Relaxed structures: CaZr4Zn5

Films of CaZr4Zn5 with (101) faces were cut to different thicknesses. Each has the bulk's composition, and bare surfaces. Indices refer to the conventional cell of the ordered crystal (P4/mmm). On the cubic axes of the simpler crystal in which Ca and Zr aren't told apart, (101) is of the type {510}. The in-plane lattice was held at the bulk's, and all atoms relaxed.

CaZr4Zn5 (P4/mmm), relaxed in r2SCAN+rVV10:
{"group": "P4/mmm", "cell": {"a": 3.369, "c": 16.794}, "sites": [["Ca", "1a", 0, 0, 0], ["Zn", "1d", 0.5, 0.5, 0.5], ["Zn", "2h", 0.5, 0.5, 0.1197], ["Zn", "2h", 0.5, 0.5, 0.3073], ["Zr", "2g", 0, 0, 0.2088], ["Zr", "2g", 0, 0, 0.4035]]}

The (101) surface of CaZr4Zn5 (P4/mmm), 6.6 Å film, relaxed in r2SCAN:
20
Lattice="17.1901 0 0 0 3.3826 0 0 0 18.945" pbc="T T F"
Zn 2.09 1.691 6.561
Zr 9.654 0 6.679
Zr 12.888 0 7.206
Zn 4.729 1.691 7.41
Zn 7.562 1.691 7.493
Ca 16.643 0 7.652
Zn 11.015 1.691 8.436
Zr 2.742 0 8.587
Zn 14.338 1.691 8.899
Zr 6.104 0 9.229
Zr 9.073 0 9.716
Zn 0.838 1.691 10.046
Zr 12.435 0 10.358
Zn 4.161 1.691 10.509
Ca 15.723 0 11.293
Zn 7.615 1.691 11.452
Zn 10.447 1.691 11.535
Zr 2.288 0 11.739
Zr 5.522 0 12.266
Zn 13.086 1.691 12.384

The (101) surface of CaZr4Zn5 (P4/mmm), 6.6 Å film, relaxed in PBEsol:
20
Lattice="16.9812 0 0 0 3.3554 0 0 0 18.945" pbc="T T F"
Zn 2.065 1.678 6.548
Zr 9.626 0 6.738
Zr 12.759 0 7.245
Zn 4.7 1.678 7.394
Zn 7.493 1.678 7.503
Ca 16.431 0 7.65
Zn 10.908 1.678 8.506
Zr 2.716 0 8.572
Zn 14.183 1.678 8.956
Zr 6.039 0 9.221
Zr 8.953 0 9.724
Zn 0.809 1.678 9.989
Zr 12.276 0 10.373
Zn 4.084 1.678 10.438
Ca 15.542 0 11.295
Zn 7.5 1.678 11.442
Zn 10.292 1.678 11.551
Zr 2.233 0 11.7
Zr 5.366 0 12.207
Zn 12.927 1.678 12.396

The (101) surface of CaZr4Zn5 (P4/mmm), 6.6 Å film, relaxed in r2SCAN+rVV10:
20
Lattice="17.1262 0 0 0 3.3697 0 0 0 18.945" pbc="T T F"
Zn 2.09 1.685 6.556
Zr 9.623 0 6.675
Zr 12.849 0 7.21
Zn 4.72 1.685 7.405
Zn 7.535 1.685 7.5
Ca 16.58 0 7.645
Zn 10.979 1.685 8.439
Zr 2.734 0 8.585
Zn 14.288 1.685 8.914
Zr 6.08 0 9.234
Zr 9.041 0 9.71
Zn 0.832 1.685 10.031
Zr 12.386 0 10.36
Zn 4.141 1.685 10.506
Ca 15.667 0 11.3
Zn 7.585 1.685 11.445
Zn 10.401 1.685 11.54
Zr 2.271 0 11.735
Zr 5.497 0 12.27
Zn 13.03 1.685 12.389

The (101) surface of CaZr4Zn5 (P4/mmm), 9.9 Å film, relaxed in r2SCAN+rVV10:
30
Lattice="17.1262 0 0 0 3.3697 0 0 0 22.2342" pbc="T T F"
Zn 2.05 1.685 6.53
Zr 9.718 0 6.834
Zn 4.733 1.685 7.245
Zr 12.856 0 7.278
Ca 16.598 0 7.514
Zn 7.591 1.685 7.618
Zr 2.837 0 8.538
Zn 11.04 1.685 8.648
Zn 14.323 1.685 8.896
Zr 5.938 0 9.171
Zr 9.049 0 9.773
Zn 0.907 1.685 9.767
Zr 12.474 0 10.442
Zn 4.011 1.685 10.626
Ca 15.789 0 11.117
Zn 7.226 1.685 11.117
Zn 10.44 1.685 11.608
Zr 1.977 0 11.792
Zr 5.403 0 12.461
Zn 13.544 1.685 12.468
Zr 8.514 0 13.064
Zn 0.128 1.685 13.338
Zn 3.412 1.685 13.586
Zr 11.615 0 13.697
Zn 6.861 1.685 14.616
Ca 14.979 0 14.72
Zr 1.595 0 14.956
Zn 9.719 1.685 14.989
Zr 4.734 0 15.4
Zn 12.401 1.685 15.704

The (101) surface of CaZr4Zn5 (P4/mmm), 13.2 Å film, relaxed in r2SCAN:
40
Lattice="17.1901 0 0 0 3.3826 0 0 0 25.5234" pbc="T T F"
Zn 2.069 1.691 6.474
Zr 9.781 0 6.859
Zr 12.883 0 7.215
Zn 4.768 1.691 7.2
Ca 16.71 0 7.513
Zn 7.644 1.691 7.561
Zr 2.864 0 8.474
Zn 11.052 1.691 8.672
Zn 14.368 1.691 8.804
Zr 5.996 0 9.103
Zr 9.037 0 9.821
Zn 1.024 1.691 9.841
Zr 12.548 0 10.398
Zn 4.101 1.691 10.53
Ca 15.895 0 11.007
Zn 7.101 1.691 11.163
Zn 10.536 1.691 11.595
Zr 2.134 0 11.858
Zn 13.59 1.691 12.416
Zr 5.267 0 12.54
Zr 8.567 0 12.984
Zn 0.245 1.691 13.108
Zr 11.7 0 13.666
Zn 3.298 1.691 13.929
Zn 6.733 1.691 14.36
Ca 15.129 0 14.517
Zn 9.733 1.691 14.993
Zr 1.286 0 15.125
Zr 4.797 0 15.702
Zn 12.811 1.691 15.682
Zr 7.839 0 16.421
Zn 16.656 1.691 16.72
Zn 2.782 1.691 16.851
Zr 10.971 0 17.049
Ca 14.314 0 18.01
Zn 6.19 1.691 17.963
Zr 0.952 0 18.308
Zn 9.066 1.691 18.323
Zr 4.054 0 18.665
Zn 11.765 1.691 19.049

The (101) surface of CaZr4Zn5 (P4/mmm), 13.2 Å film, relaxed in PBEsol:
40
Lattice="16.9812 0 0 0 3.3554 0 0 0 25.5234" pbc="T T F"
Zn 2.062 1.678 6.555
Zr 9.704 0 6.92
Zn 4.728 1.678 7.22
Zr 12.734 0 7.287
Ca 16.521 0 7.556
Zn 7.541 1.678 7.564
Zr 2.862 0 8.549
Zn 10.928 1.678 8.742
Zn 14.231 1.678 8.859
Zr 5.93 0 9.126
Zr 8.912 0 9.828
Zn 1.013 1.678 9.871
Zr 12.415 0 10.424
Zn 4.081 1.678 10.568
Ca 15.713 0 11.026
Zn 7 1.678 11.165
Zn 10.404 1.678 11.576
Zr 2.127 0 11.879
Zn 13.436 1.678 12.43
Zr 5.206 0 12.561
Zr 8.46 0 12.962
Zn 0.23 1.678 13.094
Zr 11.539 0 13.644
Zn 3.262 1.678 13.948
Zn 6.666 1.678 14.358
Ca 14.935 0 14.498
Zn 9.585 1.678 14.956
Zr 1.252 0 15.1
Zr 4.755 0 15.696
Zn 12.653 1.678 15.652
Zr 7.737 0 16.398
Zn 16.416 1.678 16.664
Zn 2.739 1.678 16.781
Zr 10.804 0 16.975
Ca 14.126 0 17.968
Zn 6.125 1.678 17.96
Zr 0.932 0 18.237
Zn 8.939 1.678 18.303
Zr 3.962 0 18.603
Zn 11.604 1.678 18.968

The (101) surface of CaZr4Zn5 (P4/mmm), 13.2 Å film, relaxed in r2SCAN+rVV10:
40
Lattice="17.1262 0 0 0 3.3697 0 0 0 25.5234" pbc="T T F"
Zn 2.066 1.685 6.487
Zr 9.748 0 6.866
Zr 12.842 0 7.224
Zn 4.754 1.685 7.21
Ca 16.645 0 7.522
Zn 7.612 1.685 7.574
Zr 2.853 0 8.49
Zn 11.017 1.685 8.684
Zn 14.316 1.685 8.824
Zr 5.973 0 9.117
Zr 9.005 0 9.826
Zn 1.013 1.685 9.849
Zr 12.504 0 10.408
Zn 4.084 1.685 10.538
Ca 15.835 0 11.012
Zn 7.077 1.685 11.169
Zn 10.497 1.685 11.597
Zr 2.123 0 11.861
Zn 13.548 1.685 12.42
Zr 5.246 0 12.54
Zr 8.536 0 12.984
Zn 0.235 1.685 13.104
Zr 11.66 0 13.663
Zn 3.286 1.685 13.926
Zn 6.706 1.685 14.354
Ca 15.074 0 14.511
Zn 9.699 1.685 14.985
Zr 1.279 0 15.115
Zr 4.778 0 15.697
Zn 12.77 1.685 15.674
Zr 7.81 0 16.407
Zn 16.593 1.685 16.7
Zn 2.766 1.685 16.84
Zr 10.93 0 17.034
Zn 6.17 1.685 17.949
Ca 14.264 0 18.002
Zr 0.941 0 18.3
Zn 9.028 1.685 18.314
Zr 4.035 0 18.657
Zn 11.717 1.685 19.036
